Relaxed structures: FeSeS

One point defect at a time was put into FeSeS: Se-on-S antisite; Se vacancy; H interstitial. The perfect cell has 24 atoms. Its lattice was held, and the atoms relaxed.

FeSeS (P213), relaxed in r2SCAN:
{"group": "P2_13", "cell": {"a": 5.589}, "sites": [["Fe", "4a", 0.2411, 0.7411, 0.7589], ["S", "4a", 0.1323, 0.3677, 0.6323], ["Se", "4a", 0.1291, 0.8709, 0.3709]]}

FeSeS (P213), relaxed in PBEsol:
{"group": "P2_13", "cell": {"a": 5.506}, "sites": [["Fe", "4a", 0.2396, 0.7396, 0.7604], ["S", "4a", 0.1291, 0.3709, 0.6291], ["Se", "4a", 0.1254, 0.8746, 0.3746]]}

A neutral Se-on-S antisite in FeSeS (P213), 24-atom cell, relaxed in r2SCAN:
{"group": "R3", "cell": {"a": 7.904, "c": 19.36}, "sites": [["Fe", "3a", 0, 0, 0.1293], ["Fe", "3a", 0, 0, 0.6292], ["Fe", "9b", 0.006, 0.5119, 0.6233], ["Fe", "9b", 0.158, 0.8238, 0.4576], ["S", "3a", 0, 0, 0.9346], ["S", "9b", 0.0087, 0.7538, 0.1885], ["S", "9b", 0.0095, 0.7554, 0.6887], ["Se", "3a", 0, 0, 0.3114], ["Se", "3a", 0, 0, 0.4348], ["Se", "3a", 0, 0, 0.8152], ["Se", "9b", 0.0845, 0.4131, 0.2286], ["Se", "9b", 0.0865, 0.4131, 0.7284]]}

A neutral Se-on-S antisite in FeSeS (P213), 24-atom cell, relaxed in PBEsol:
{"group": "R3", "cell": {"a": 7.787, "c": 19.075}, "sites": [["Fe", "3a", 0, 0, 0.1301], ["Fe", "3a", 0, 0, 0.6297], ["Fe", "9b", 0.007, 0.514, 0.6232], ["Fe", "9b", 0.1565, 0.8223, 0.4573], ["S", "3a", 0, 0, 0.9363], ["S", "9b", 0.0044, 0.7517, 0.188], ["S", "9b", 0.0052, 0.7535, 0.6882], ["Se", "3a", 0, 0, 0.3096], ["Se", "3a", 0, 0, 0.4359], ["Se", "3a", 0, 0, 0.8137], ["Se", "9b", 0.0003, 0.2514, 0.5626], ["Se", "9b", 0.0844, 0.4155, 0.729]]}

A neutral Se vacancy in FeSeS (P213), 24-atom cell, spin-polarized, relaxed in r2SCAN:
{"group": "R3", "cell": {"a": 7.904, "c": 19.36}, "sites": [["Fe", "3a", 0, 0, 0.1296], ["Fe", "3a", 0, 0, 0.6296], ["Fe", "9b", 0.0026, 0.5099, 0.1237], ["Fe", "9b", 0.0057, 0.5132, 0.6245], ["S", "3a", 0, 0, 0.4246], ["S", "3a", 0, 0, 0.9318], ["S", "9b", 0.0038, 0.7543, 0.6906], ["S", "9b", 0.0114, 0.7612, 0.1886], ["Se", "3a", 0, 0, 0.8149], ["Se", "9b", 0.0856, 0.4122, 0.7302], ["Se", "9b", 0.0883, 0.4163, 0.2281]]}

A neutral Se vacancy in FeSeS (P213), 24-atom cell, spin-polarized, relaxed in PBEsol (doubtful):
{"group": "R3", "cell": {"a": 7.787, "c": 19.075}, "sites": [["Fe", "3a", 0, 0, 0.1319], ["Fe", "3a", 0, 0, 0.6302], ["Fe", "9b", 0.0102, 0.5147, 0.1217], ["Fe", "9b", 0.0241, 0.5217, 0.6229], ["S", "3a", 0, 0, 0.4347], ["S", "3a", 0, 0, 0.9361], ["S", "9b", 0.0022, 0.7503, 0.6874], ["S", "9b", 0.0053, 0.7547, 0.1902], ["Se", "3a", 0, 0, 0.8102], ["Se", "9b", 0.0019, 0.2505, 0.563], ["Se", "9b", 0.0864, 0.4178, 0.7296]]}

A neutral H interstitial in FeSeS (P213), 24-atom cell, relaxed in r2SCAN:
{"group": "R3", "cell": {"a": 7.904, "c": 19.36}, "sites": [["Fe", "3a", 0, 0, 0.376], ["Fe", "3a", 0, 0, 0.873], ["Fe", "9b", 0.1586, 0.8202, 0.7117], ["Fe", "9b", 0.1599, 0.8227, 0.2122], ["H", "3a", 0, 0, 0.4522], ["S", "3a", 0, 0, 0.0668], ["S", "3a", 0, 0, 0.5667], ["S", "9b", 0.0857, 0.6738, 0.9808], ["S", "9b", 0.0865, 0.6735, 0.4806], ["Se", "3a", 0, 0, 0.189], ["Se", "3a", 0, 0, 0.6889], ["Se", "9b", 0.0009, 0.2597, 0.4404], ["Se", "9b", 0.0021, 0.2514, 0.9403]]}

A neutral H interstitial in FeSeS (P213), 24-atom cell, relaxed in PBEsol:
{"group": "R3", "cell": {"a": 7.787, "c": 19.075}, "sites": [["Fe", "3a", 0, 0, 0.3754], ["Fe", "3a", 0, 0, 0.8723], ["Fe", "9b", 0.1576, 0.8183, 0.7118], ["Fe", "9b", 0.159, 0.821, 0.2124], ["H", "3a", 0, 0, 0.4538], ["S", "3a", 0, 0, 0.0651], ["S", "3a", 0, 0, 0.5655], ["S", "9b", 0.0839, 0.6698, 0.9811], ["S", "9b", 0.0848, 0.67, 0.4811], ["Se", "3a", 0, 0, 0.1904], ["Se", "3a", 0, 0, 0.6905], ["Se", "9b", 0.0754, 0.4055, 0.1065], ["Se", "9b", 0.0842, 0.4155, 0.6063]]}
